Relaxed structures: Pb4Fe3O8Cl

Hydrostatic pressure was applied to Pb4Fe3O8Cl. The atoms and the lattice relaxed at each pressure.

Pb4Fe3O8Cl (P4/mmm), spin-polarized, relaxed in r2SCAN (VASP):
{"group": "P4/mmm", "cell": {"a": 3.917, "c": 15.474}, "sites": [["Cl", "1d", 0.5, 0.5, 0.5], ["Fe", "1c", 0.5, 0.5, 0], ["Fe", "2h", 0.5, 0.5, 0.2557], ["O", "2f", 0, 0.5, 0], ["O", "2h", 0.5, 0.5, 0.1354], ["O", "4i", 0, 0.5, 0.2886], ["Pb", "2g", 0, 0, 0.1173], ["Pb", "2g", 0, 0, 0.3791]]}

Pb4Fe3O8Cl (P4/mmm), spin-polarized, relaxed in PBEsol (VASP):
{"group": "P4/mmm", "cell": {"a": 3.886, "c": 14.889}, "sites": [["Cl", "1d", 0.5, 0.5, 0.5], ["Fe", "1c", 0.5, 0.5, 0], ["Fe", "2h", 0.5, 0.5, 0.2535], ["O", "2f", 0, 0.5, 0], ["O", "2h", 0.5, 0.5, 0.1281], ["O", "4i", 0, 0.5, 0.2824], ["Pb", "2g", 0, 0, 0.1175], ["Pb", "2g", 0, 0, 0.3775]]}

Pb4Fe3O8Cl (P4/mmm), at 3 GPa, spin-polarized, relaxed in r2SCAN (VASP):
{"group": "P4/mmm", "cell": {"a": 3.893, "c": 15.197}, "sites": [["Cl", "1d", 0.5, 0.5, 0.5], ["Fe", "1c", 0.5, 0.5, 0], ["Fe", "2h", 0.5, 0.5, 0.2582], ["O", "2f", 0, 0.5, 0], ["O", "2h", 0.5, 0.5, 0.1364], ["O", "4i", 0, 0.5, 0.2911], ["Pb", "2g", 0, 0, 0.1191], ["Pb", "2g", 0, 0, 0.3827]]}

Pb4Fe3O8Cl (P4/mmm), at 3 GPa, spin-polarized, relaxed in PBEsol (VASP):
{"group": "P4/mmm", "cell": {"a": 3.86, "c": 14.624}, "sites": [["Cl", "1d", 0.5, 0.5, 0.5], ["Fe", "1c", 0.5, 0.5, 0], ["Fe", "2h", 0.5, 0.5, 0.2569], ["O", "2f", 0, 0.5, 0], ["O", "2h", 0.5, 0.5, 0.1297], ["O", "4i", 0, 0.5, 0.2849], ["Pb", "2g", 0, 0, 0.1196], ["Pb", "2g", 0, 0, 0.3813]]}

Pb4Fe3O8Cl (P4/mmm), at 6 GPa, spin-polarized, relaxed in r2SCAN (VASP):
{"group": "P4/mmm", "cell": {"a": 3.871, "c": 14.977}, "sites": [["Cl", "1d", 0.5, 0.5, 0.5], ["Fe", "1c", 0.5, 0.5, 0], ["Fe", "2h", 0.5, 0.5, 0.2604], ["O", "2f", 0, 0.5, 0], ["O", "2h", 0.5, 0.5, 0.1373], ["O", "4i", 0, 0.5, 0.2931], ["Pb", "2g", 0, 0, 0.1207], ["Pb", "2g", 0, 0, 0.3855]]}

Pb4Fe3O8Cl (P4/mmm), at 6 GPa, spin-polarized, relaxed in PBEsol (VASP) (doubtful):
{"group": "P4/mmm", "cell": {"a": 3.83, "c": 14.434}, "sites": [["Cl", "1d", 0.5, 0.5, 0.5], ["Fe", "1c", 0.5, 0.5, 0], ["Fe", "2h", 0.5, 0.5, 0.2596], ["O", "2f", 0, 0.5, 0], ["O", "2h", 0.5, 0.5, 0.1307], ["O", "4i", 0, 0.5, 0.2859], ["Pb", "2g", 0, 0, 0.1212], ["Pb", "2g", 0, 0, 0.3836]]}

Pb4Fe3O8Cl (P4/mmm), at 12 GPa, spin-polarized, relaxed in r2SCAN (VASP):
{"group": "P4/mmm", "cell": {"a": 3.833, "c": 14.335}, "sites": [["Cl", "1d", 0.5, 0.5, 0.5], ["Fe", "1c", 0.5, 0.5, 0], ["Fe", "2h", 0.5, 0.5, 0.2595], ["O", "2f", 0, 0.5, 0], ["O", "2h", 0.5, 0.5, 0.1319], ["O", "4i", 0, 0.5, 0.2906], ["Pb", "2g", 0, 0, 0.1222], ["Pb", "2g", 0, 0, 0.3865]]}

Pb4Fe3O8Cl (P4/mmm), at 12 GPa, spin-polarized, relaxed in PBEsol (VASP):
{"group": "P4/mmm", "cell": {"a": 3.791, "c": 14.139}, "sites": [["Cl", "1d", 0.5, 0.5, 0.5], ["Fe", "1c", 0.5, 0.5, 0], ["Fe", "2h", 0.5, 0.5, 0.2628], ["O", "2f", 0, 0.5, 0], ["O", "2h", 0.5, 0.5, 0.1321], ["O", "4i", 0, 0.5, 0.2878], ["Pb", "2g", 0, 0, 0.1235], ["Pb", "2g", 0, 0, 0.3867]]}
